Relaxed structures: Hf5Rh4Cu

Films of Hf5Rh4Cu with (110) faces were cut to different thicknesses. Each has the bulk's composition, and bare surfaces. The in-plane lattice was held at the bulk's, and all atoms relaxed.

The (110) surface of Hf5Rh4Cu (P4/mmm), 4.6 Å film, relaxed in r2SCAN:
20
Lattice="15.8639 0 0 0 4.6447 0 0 0 15.3101" pbc="T T F"
Hf 0 2.322 6.497
Hf 3.145 2.322 6.497
Hf 6.261 2.322 6.505
Hf 9.603 2.322 6.505
Hf 12.719 2.322 6.497
Rh 1.591 0 6.714
Rh 4.788 0 6.711
Rh 11.076 0 6.711
Rh 14.273 0 6.714
Cu 7.932 0 6.783
Cu 7.932 2.322 8.527
Rh 1.591 2.322 8.596
Rh 4.788 2.322 8.599
Rh 11.076 2.322 8.599
Rh 14.273 2.322 8.596
Hf 0 0 8.813
Hf 3.145 0 8.814
Hf 6.261 0 8.805
Hf 9.603 0 8.805
Hf 12.719 0 8.814

The (110) surface of Hf5Rh4Cu (P4/mmm), 4.6 Å film, relaxed in PBEsol:
20
Lattice="15.7315 0 0 0 4.6203 0 0 0 15.3101" pbc="T T F"
Hf 0 2.31 6.499
Hf 3.128 2.31 6.5
Hf 6.223 2.31 6.503
Hf 9.509 2.31 6.503
Hf 12.604 2.31 6.5
Rh 1.583 0 6.721
Rh 4.761 0 6.716
Rh 10.971 0 6.716
Rh 14.149 0 6.721
Cu 7.866 0 6.773
Cu 7.866 2.31 8.537
Rh 1.583 2.31 8.589
Rh 4.761 2.31 8.595
Rh 10.971 2.31 8.595
Rh 14.149 2.31 8.589
Hf 0 0 8.811
Hf 3.128 0 8.81
Hf 6.223 0 8.807
Hf 9.509 0 8.807
Hf 12.604 0 8.81

The (110) surface of Hf5Rh4Cu (P4/mmm), 6.9 Å film, relaxed in r2SCAN:
30
Lattice="15.8639 0 0 0 4.6447 0 0 0 17.6201" pbc="T T F"
Hf 0 2.322 6.446
Hf 3.166 2.322 6.45
Hf 12.698 2.322 6.45
Hf 6.305 2.322 6.524
Hf 9.559 2.322 6.524
Rh 1.592 0 6.696
Rh 4.785 0 6.696
Cu 7.932 0 6.672
Rh 11.079 0 6.696
Rh 14.272 0 6.696
Hf 0 0 8.81
Hf 3.16 0 8.81
Hf 6.347 0 8.81
Hf 9.517 0 8.81
Hf 12.704 0 8.81
Rh 1.569 2.322 8.81
Rh 4.702 2.322 8.81
Cu 7.932 2.322 8.81
Rh 11.162 2.322 8.81
Rh 14.295 2.322 8.81
Rh 1.592 0 10.924
Rh 4.785 0 10.924
Cu 7.932 0 10.948
Rh 11.079 0 10.924
Rh 14.272 0 10.924
Hf 6.305 2.322 11.097
Hf 9.559 2.322 11.097
Hf 0 2.322 11.174
Hf 3.166 2.322 11.171
Hf 12.698 2.322 11.171

The (110) surface of Hf5Rh4Cu (P4/mmm), 6.9 Å film, relaxed in PBEsol:
30
Lattice="15.7315 0 0 0 4.6203 0 0 0 17.6201" pbc="T T F"
Hf 0 2.31 6.468
Hf 3.141 2.31 6.472
Hf 6.252 2.31 6.541
Hf 9.48 2.31 6.541
Hf 12.59 2.31 6.472
Rh 1.58 0 6.698
Rh 4.75 0 6.697
Cu 7.866 0 6.67
Rh 10.981 0 6.697
Rh 14.151 0 6.698
Hf 0 0 8.81
Hf 3.138 0 8.81
Hf 6.299 0 8.81
Hf 9.432 0 8.81
Hf 12.593 0 8.81
Rh 1.559 2.31 8.81
Rh 4.673 2.31 8.81
Cu 7.866 2.31 8.81
Rh 11.058 2.31 8.81
Rh 14.172 2.31 8.81
Rh 1.58 0 10.922
Rh 4.75 0 10.924
Cu 7.866 0 10.95
Rh 10.981 0 10.924
Rh 14.151 0 10.922
Hf 3.141 2.31 11.148
Hf 6.252 2.31 11.079
Hf 9.48 2.31 11.079
Hf 12.59 2.31 11.148
Hf 0 2.31 11.152

The (110) surface of Hf5Rh4Cu (P4/mmm), 9.2 Å film, relaxed in r2SCAN:
40
Lattice="15.8639 0 0 0 4.6447 0 0 0 19.9302" pbc="T T F"
Hf 0 2.322 6.44
Hf 3.176 2.322 6.449
Hf 12.688 2.322 6.449
Hf 6.304 2.322 6.507
Hf 9.56 2.322 6.507
Rh 1.588 0 6.704
Rh 4.792 0 6.722
Cu 7.932 0 6.693
Rh 11.072 0 6.722
Rh 14.276 0 6.704
Cu 7.932 2.322 8.706
Hf 0 0 8.789
Hf 3.176 0 8.794
Hf 6.368 0 8.837
Hf 9.496 0 8.837
Hf 12.688 0 8.794
Rh 1.571 2.322 8.773
Rh 4.714 2.322 8.796
Rh 11.15 2.322 8.796
Rh 14.292 2.322 8.773
Rh 4.714 0 11.134
Rh 11.15 0 11.134
Hf 0 2.322 11.141
Hf 3.176 2.322 11.136
Hf 6.368 2.322 11.093
Hf 9.496 2.322 11.093
Hf 12.688 2.322 11.136
Rh 1.571 0 11.157
Cu 7.932 0 11.224
Rh 14.292 0 11.157
Rh 1.588 2.322 13.226
Rh 4.792 2.322 13.208
Cu 7.932 2.322 13.237
Rh 11.072 2.322 13.208
Rh 14.276 2.322 13.226
Hf 6.304 0 13.424
Hf 9.56 0 13.424
Hf 0 0 13.49
Hf 3.176 0 13.482
Hf 12.688 0 13.482

The (110) surface of Hf5Rh4Cu (P4/mmm), 9.2 Å film, relaxed in PBEsol:
40
Lattice="15.7315 0 0 0 4.6203 0 0 0 19.9302" pbc="T T F"
Hf 0 2.31 6.464
Hf 3.144 2.31 6.474
Hf 6.245 2.31 6.534
Hf 9.487 2.31 6.534
Hf 12.587 2.31 6.474
Rh 1.577 0 6.708
Rh 4.749 0 6.721
Cu 7.866 0 6.709
Rh 10.982 0 6.721
Rh 14.155 0 6.708
Cu 7.866 2.31 8.71
Hf 0 0 8.803
Hf 3.15 0 8.807
Hf 6.313 0 8.85
Hf 9.418 0 8.85
Hf 12.582 0 8.807
Rh 1.562 2.31 8.777
Rh 4.682 2.31 8.791
Rh 11.05 2.31 8.791
Rh 14.169 2.31 8.777
Rh 4.682 0 11.139
Rh 11.05 0 11.139
Hf 0 2.31 11.127
Hf 3.15 2.31 11.123
Hf 6.313 2.31 11.081
Hf 9.418 2.31 11.081
Hf 12.582 2.31 11.123
Rh 1.562 0 11.153
Cu 7.866 0 11.22
Rh 14.169 0 11.153
Rh 1.577 2.31 13.222
Rh 4.749 2.31 13.209
Cu 7.866 2.31 13.221
Rh 10.982 2.31 13.209
Rh 14.155 2.31 13.222
Hf 6.245 0 13.396
Hf 9.487 0 13.396
Hf 0 0 13.467
Hf 3.144 0 13.456
Hf 12.587 0 13.456
